Relaxed structures: LaAlWO6

In LaAlWO6, one La atom in 6 was replaced by Ti, Zr or Ce. All runs used one cell of 54 atoms, in which the atoms and the lattice relaxed.

LaAlWO6 (P312), relaxed in PBEsol (our DFT code):
{"group": "P312", "cell": {"a": 5.058, "c": 5.151}, "sites": [["Al", "1f", "2/3", "1/3", 0.5], ["La", "1a", 0, 0, 0], ["O", "6l", 0.3783, 0.0017, 0.2925], ["W", "1d", "1/3", "2/3", 0.5]]}

LaAlWO6 (P312), relaxed in TM (VASP):
{"group": "P312", "cell": {"a": 5.074, "c": 5.171}, "sites": [["Al", "1f", "2/3", "1/3", 0.5], ["La", "1a", 0, 0, 0], ["O", "6l", 0.381, 0.0042, 0.2918], ["W", "1d", "1/3", "2/3", 0.5]]}

Ti substituting for La in LaAlWO6 (P312), 1 in 6, spin-polarized, relaxed in PBEsol (our DFT code):
54
Lattice="-7.5363 4.3887 0.0964 -7.562 -4.4332 0.1382 4.8784 -0.0329 9.9653" pbc="T T T"
Ti -0.32 -0.149 0.313
O -4.197 -1.674 1.402
O -1.801 -0.065 1.393
O -6.819 -3.057 1.464
O -11.925 -0.072 1.545
O -7.217 -0.078 1.488
O -4.173 1.651 1.458
O -6.801 2.829 1.465
O -9.244 -1.764 1.581
O -9.233 1.668 1.6
W -5.123 -3.008 2.357
Al -5.154 2.945 2.427
Al -2.609 -1.48 2.5
Al -7.693 -1.559 2.582
W -2.648 1.515 2.607
W -7.659 1.415 2.705
O -6.108 -1.717 3.48
O -3.257 -0.037 3.471
O -5.985 1.595 3.513
O -3.627 -2.66 3.587
O -3.526 2.759 3.61
O -8.582 -2.835 3.687
O -13.185 -0.059 3.678
O -8.282 -0.059 3.704
O -8.585 2.707 3.718
La -5.104 -0.343 5.13
La 0.163 0.009 5.071
La -10.282 0.157 5.211
O -1.576 -2.711 6.444
O -1.931 0.109 6.385
O 3.019 -0.044 6.502
O -6.577 -2.702 6.571
O -9.224 -1.605 6.587
O -6.94 -0.045 6.554
O -4.208 1.604 6.605
O -6.662 2.673 6.588
O -4.016 -1.806 6.742
Al -2.392 -1.333 7.396
W -2.569 1.584 7.526
Al -7.558 -1.499 7.594
Al -5.151 2.904 7.643
W -7.602 1.356 7.717
W -5.044 -3.058 7.887
O -0.923 1.706 8.506
O -1.054 -1.724 8.598
O 1.606 -0.054 8.557
O -2.988 -0.006 8.61
O -5.993 -1.679 8.729
O -8.227 -0.072 8.685
O -6.011 1.611 8.715
O -3.473 2.789 8.76
O -3.613 -3.242 9.022
La -0.423 0.035 10.021
La -4.871 -0.029 10.073

Ti substituting for La in LaAlWO6 (P312), 1 in 6, spin-polarized, relaxed in r2SCAN (our DFT code):
54
Lattice="-7.5568 4.388 0.0602 -7.5749 -4.4192 0.0826 4.9518 -0.0147 10.0882" pbc="T T T"
Ti -0.303 -0.134 0.257
O -6.772 -2.957 1.429
O -4.156 -1.683 1.396
O -1.767 -0.062 1.405
O -11.955 -0.066 1.492
O -7.163 -0.056 1.48
O -4.128 1.661 1.473
O -6.758 2.78 1.454
O -9.214 -1.734 1.563
O -9.215 1.66 1.573
W -5.112 -2.994 2.353
Al -5.128 2.935 2.435
Al -2.58 -1.482 2.493
Al -7.656 -1.536 2.551
W -2.603 1.514 2.629
W -7.634 1.438 2.667
O -6.085 -1.713 3.483
O -3.217 -0.041 3.474
O -5.976 1.614 3.53
O -3.595 -2.668 3.566
O -13.195 -0.05 3.609
O -3.501 2.75 3.622
O -8.559 -2.809 3.656
O -8.232 -0.047 3.676
O -8.58 2.688 3.694
La -5.124 -0.285 5.146
La 0.189 0.022 5.135
La -10.238 0.18 5.188
O -1.562 -2.693 6.536
O -1.916 0.107 6.451
O -6.568 -2.668 6.596
O -9.203 -1.601 6.597
O -6.961 -0.024 6.617
O 3.046 -0.023 6.569
O -4.18 1.635 6.63
O -6.651 2.677 6.63
O -4.004 -1.768 6.755
Al -2.393 -1.325 7.471
Al -7.559 -1.484 7.63
W -2.557 1.585 7.579
Al -5.134 2.913 7.664
W -7.609 1.384 7.779
W -5.015 -3.019 7.894
O -3.016 0.006 8.645
O 1.692 -0.049 8.632
O -0.92 1.705 8.575
O -1.022 -1.669 8.66
O -8.251 -0.046 8.74
O -5.999 -1.675 8.757
O -6.009 1.631 8.751
O -3.47 2.795 8.777
O -3.571 -3.118 9.014
La -0.297 0.074 10.123
La -4.878 -0.017 10.151

Ti substituting for La in LaAlWO6 (P312), 1 in 6, spin-polarized, relaxed in HSE06 (our DFT code):
54
Lattice="-7.5443 4.3757 0.0699 -7.5629 -4.4075 0.089 4.9336 -0.0104 10.1133" pbc="T T T"
Ti -0.325 -0.116 0.278
O -4.17 -1.682 1.428
O -1.791 -0.054 1.429
O -6.764 -2.939 1.455
O -11.952 -0.056 1.528
O -7.143 -0.043 1.496
O -4.132 1.649 1.49
O -6.758 2.778 1.482
O -9.21 -1.723 1.58
O -9.206 1.655 1.587
W -5.118 -2.987 2.389
Al -2.587 -1.481 2.509
Al -5.129 2.926 2.456
Al -7.648 -1.525 2.564
W -2.606 1.508 2.633
W -7.629 1.438 2.676
O -6.082 -1.706 3.51
O -3.213 -0.034 3.496
O -5.984 1.607 3.544
O -3.595 -2.672 3.584
O -13.19 -0.046 3.642
O -3.501 2.74 3.626
O -8.561 -2.795 3.668
O -8.233 -0.037 3.677
O -8.566 2.675 3.706
La -5.108 -0.273 5.168
La 0.158 0.031 5.153
La -10.216 0.162 5.211
O -1.914 0.11 6.494
O -6.56 -2.676 6.628
O -1.569 -2.691 6.556
O -9.193 -1.604 6.639
O -6.951 -0.021 6.624
O 3.055 -0.014 6.589
O -6.64 2.673 6.642
O -4.159 1.632 6.655
O -4.008 -1.756 6.781
Al -2.398 -1.322 7.501
W -2.555 1.584 7.624
Al -7.542 -1.483 7.652
Al -5.126 2.906 7.677
W -7.594 1.383 7.784
W -5.005 -3.013 7.915
O 1.692 -0.044 8.643
O -0.92 1.699 8.605
O -1.01 -1.663 8.666
O -8.206 -0.038 8.749
O -3.02 0.013 8.681
O -5.979 -1.67 8.772
O -6 1.626 8.759
O -3.465 2.787 8.799
O -3.575 -3.094 9.035
La -0.298 0.061 10.148
La -4.9 -0.01 10.187

Ce substituting for La in LaAlWO6 (P312), 1 in 6, spin-polarized, relaxed in PBEsol (our DFT code):
{"group": "R32", "cell": {"a": 8.76, "c": 30.783}, "sites": [["Al", "18f", 0.0002, 0.3329, 0.917], ["Ce", "3a", 0, 0, 0], ["La", "3b", 0, 0, 0.5], ["La", "6c", 0, 0, 0.1666], ["La", "6c", 0, 0, 0.3333], ["O", "18f", 0.0812, 0.5398, 0.5487], ["O", "18f", 0.0812, 0.5397, 0.0484], ["O", "18f", 0.0817, 0.54, 0.8822], ["O", "18f", 0.0819, 0.5399, 0.3818], ["O", "18f", 0.0821, 0.5397, 0.2159], ["O", "18f", 0.0856, 0.5422, 0.7149], ["W", "18f", 0.0001, 0.6671, 0.7498]]}

Ce substituting for La in LaAlWO6 (P312), 1 in 6, spin-polarized, relaxed in r2SCAN (our DFT code):
{"group": "R32", "cell": {"a": 8.77, "c": 31.05}, "sites": [["Al", "18f", 0.0001, 0.3332, 0.9168], ["Ce", "3a", 0, 0, 0], ["La", "3b", 0, 0, 0.5], ["La", "6c", 0, 0, 0.1667], ["La", "6c", 0, 0, 0.3333], ["O", "18f", 0.0801, 0.5391, 0.0489], ["O", "18f", 0.0802, 0.5393, 0.8824], ["O", "18f", 0.0802, 0.5392, 0.549], ["O", "18f", 0.0806, 0.5391, 0.216], ["O", "18f", 0.0808, 0.5393, 0.3823], ["O", "18f", 0.0822, 0.5402, 0.7154], ["W", "18f", 0.0001, 0.6665, 0.5835]]}

Ce substituting for La in LaAlWO6 (P312), 1 in 6, spin-polarized, relaxed in TM (VASP):
{"group": "R32", "cell": {"a": 8.787, "c": 30.933}, "sites": [["Al", "18f", 0.0001, 0.333, 0.9169], ["Ce", "3a", 0, 0, 0], ["La", "3b", 0, 0, 0.5], ["La", "6c", 0, 0, 0.1667], ["La", "6c", 0, 0, 0.3333], ["O", "18f", 0.0803, 0.538, 0.0484], ["O", "18f", 0.0803, 0.5382, 0.5486], ["O", "18f", 0.0805, 0.5383, 0.882], ["O", "18f", 0.081, 0.5383, 0.3818], ["O", "18f", 0.081, 0.5381, 0.2157], ["O", "18f", 0.0835, 0.5398, 0.7149], ["W", "18f", 0.0002, 0.667, 0.7498]]}
